Relaxed structures: HfZr3O8

In HfZr3O8, one Zr atom in 6 (site 2 of 2) was replaced by Sc or Ta. All runs used one cell of 24 atoms, in which the atoms and the lattice relaxed.

Sc substituting for Zr (site 2 of 2) in HfZr3O8 (Pmm2), 1 in 6, spin-polarized, relaxed in PBE (VASP):
{"group": "Amm2", "cell": {"a": 7.268, "b": 7.247, "c": 10.446}, "sites": [["Hf", "2b", 0.5, 0, 0.0018], ["Hf", "2b", 0.5, 0, 0.4968], ["O", "4c", 0.2492, 0, 0.4044], ["O", "4c", 0.252, 0, 0.6521], ["O", "4c", 0.2549, 0, 0.9019], ["O", "4c", 0.2625, 0, 0.1545], ["O", "4d", 0, 0.2468, 0.3483], ["O", "4d", 0, 0.2492, 0.1005], ["O", "4e", 0.5, 0.2431, 0.3454], ["O", "4e", 0.5, 0.2471, 0.593], ["Sc", "2a", 0, 0, 0.9972], ["Zr", "2a", 0, 0, 0.5029], ["Zr", "8f", 0.2477, 0.2499, 0.7503]]}
